Relaxed structures: CdHgS2

Biaxial strain was applied to CdHgS2 in the (010) plane. Positive strain is tensile. Indices refer to the conventional cell of the ordered crystal (C2). On the hexagonal axes of the simpler crystal in which Cd and Hg aren't told apart, (010) is of the type {11-20}. The atoms and the rest of the lattice relaxed, so that the only stress is the imposed one.

CdHgS2 (C2), relaxed in r2SCAN (doubtful: two programs disagree under PBEsol):
{"group": "C2", "cell": {"a": 20.316, "b": 4.077, "c": 7.045, "beta": 110.23}, "sites": [["Cd", "2a", 0, 0.9479, 0], ["Cd", "4c", 0.1656, 0.0297, 0.8617], ["Hg", "2b", 0, 0.5028, 0.5], ["Hg", "4c", 0.1667, 0.4928, 0.3232], ["S", "4c", 0.0808, 0.5669, 0.8433], ["S", "4c", 0.0853, 0.0797, 0.3489], ["S", "4c", 0.2471, 0.8555, 0.2382]]}

CdHgS2 (C2), relaxed in PBEsol (doubtful: two programs disagree under PBEsol):
{"group": "C2", "cell": {"a": 19.985, "b": 4.023, "c": 6.956, "beta": 110.21}, "sites": [["Cd", "2a", 0, 0.9429, 0], ["Cd", "4c", 0.1662, 0.033, 0.8668], ["Hg", "2b", 0, 0.4865, 0.5], ["Hg", "4c", 0.1664, 0.5007, 0.3307], ["S", "4c", 0.0814, 0.564, 0.848], ["S", "4c", 0.0848, 0.0726, 0.3532], ["S", "4c", 0.2482, 0.865, 0.2429]]}

CdHgS2 (C2), -1.2% biaxial strain in the (010) plane, relaxed in r2SCAN (doubtful: two programs disagree under PBEsol):
{"group": "C2", "cell": {"a": 20.076, "b": 4.121, "c": 6.956, "beta": 110.23}, "sites": [["Cd", "2a", 0, 0.9453, 0], ["Cd", "4c", 0.1648, 0.0287, 0.8568], ["Hg", "2b", 0, 0.4997, 0.5], ["Hg", "4c", 0.1671, 0.4941, 0.3267], ["S", "4c", 0.0812, 0.5664, 0.8469], ["S", "4c", 0.0859, 0.0794, 0.3536], ["S", "4c", 0.247, 0.8588, 0.2383]]}

CdHgS2 (C2), -1.2% biaxial strain in the (010) plane, relaxed in PBEsol (doubtful: two programs disagree under PBEsol):
{"group": "C2", "cell": {"a": 19.752, "b": 4.069, "c": 6.869, "beta": 110.22}, "sites": [["Cd", "2a", 0, 0.9421, 0], ["Cd", "4c", 0.1654, 0.0309, 0.861], ["Hg", "2b", 0, 0.4856, 0.5], ["Hg", "4c", 0.1665, 0.5019, 0.3331], ["S", "4c", 0.0819, 0.5629, 0.8514], ["S", "4c", 0.0855, 0.0723, 0.3574], ["S", "4c", 0.248, 0.8681, 0.2425]]}

CdHgS2 (C2), +1.2% biaxial strain in the (010) plane, relaxed in r2SCAN (doubtful: two programs disagree under PBEsol):
{"group": "C2", "cell": {"a": 20.564, "b": 4.038, "c": 7.125, "beta": 110.23}, "sites": [["Cd", "2a", 0, 0.9511, 0], ["Cd", "4c", 0.1662, 0.0301, 0.8647], ["Hg", "2b", 0, 0.5074, 0.5], ["Hg", "4c", 0.1664, 0.491, 0.3192], ["S", "4c", 0.0805, 0.5673, 0.8395], ["S", "4c", 0.085, 0.0802, 0.3444], ["S", "4c", 0.247, 0.8521, 0.2371]]}

CdHgS2 (C2), +1.2% biaxial strain in the (010) plane, relaxed in PBEsol (doubtful: two programs disagree under PBEsol):
{"group": "C2", "cell": {"a": 20.232, "b": 3.981, "c": 7.036, "beta": 110.22}, "sites": [["Cd", "2a", 0, 0.9435, 0], ["Cd", "4c", 0.1668, 0.0345, 0.8706], ["Hg", "2b", 0, 0.4887, 0.5], ["Hg", "4c", 0.1662, 0.4991, 0.3277], ["S", "4c", 0.081, 0.5651, 0.8446], ["S", "4c", 0.0842, 0.0734, 0.3491], ["S", "4c", 0.2482, 0.8619, 0.2425]]}

CdHgS2 (C2), +2.4% biaxial strain in the (010) plane, relaxed in r2SCAN (doubtful: two programs disagree under PBEsol):
{"group": "C2", "cell": {"a": 20.808, "b": 4.006, "c": 7.209, "beta": 110.23}, "sites": [["Cd", "2a", 0, 0.9555, 0], ["Cd", "4c", 0.1667, 0.0299, 0.8666], ["Hg", "2b", 0, 0.5135, 0.5], ["Hg", "4c", 0.166, 0.4885, 0.3136], ["S", "4c", 0.0802, 0.5679, 0.8354], ["S", "4c", 0.0846, 0.0808, 0.3394], ["S", "4c", 0.2466, 0.8484, 0.2352]]}

CdHgS2 (C2), +2.4% biaxial strain in the (010) plane, relaxed in PBEsol (doubtful: two programs disagree under PBEsol):
{"group": "C2", "cell": {"a": 20.471, "b": 3.944, "c": 7.12, "beta": 110.22}, "sites": [["Cd", "2a", 0, 0.9461, 0], ["Cd", "4c", 0.1673, 0.0358, 0.8735], ["Hg", "2b", 0, 0.4919, 0.5], ["Hg", "4c", 0.1658, 0.4968, 0.323], ["S", "4c", 0.0808, 0.5656, 0.8409], ["S", "4c", 0.0837, 0.0741, 0.3448], ["S", "4c", 0.2479, 0.8587, 0.2412]]}

CdHgS2 (C2), +2.4% biaxial strain in the (010) plane, other dimensions held, relaxed in r2SCAN (doubtful: two programs disagree under PBEsol):
{"group": "C2", "cell": {"a": 20.808, "b": 4.077, "c": 7.209, "beta": 110.23}, "sites": [["Cd", "2a", 0, 0.9494, 0], ["Cd", "4c", 0.1666, 0.0331, 0.8659], ["Hg", "2b", 0, 0.5187, 0.5], ["Hg", "4c", 0.1655, 0.4828, 0.3092], ["S", "4c", 0.081, 0.5734, 0.8337], ["S", "4c", 0.0843, 0.0847, 0.3376], ["S", "4c", 0.2458, 0.842, 0.2341]]}

CdHgS2 (C2), +2.4% biaxial strain in the (010) plane, other dimensions held, relaxed in PBEsol (doubtful: two programs disagree under PBEsol):
{"group": "C2", "cell": {"a": 20.471, "b": 4.023, "c": 7.12, "beta": 110.22}, "sites": [["Cd", "2a", 0, 0.936, 0], ["Cd", "4c", 0.1672, 0.0413, 0.8737], ["Hg", "2b", 0, 0.4942, 0.5], ["Hg", "4c", 0.1651, 0.4906, 0.3178], ["S", "4c", 0.0817, 0.5725, 0.8389], ["S", "4c", 0.0834, 0.0786, 0.3427], ["S", "4c", 0.2469, 0.8518, 0.2403]]}
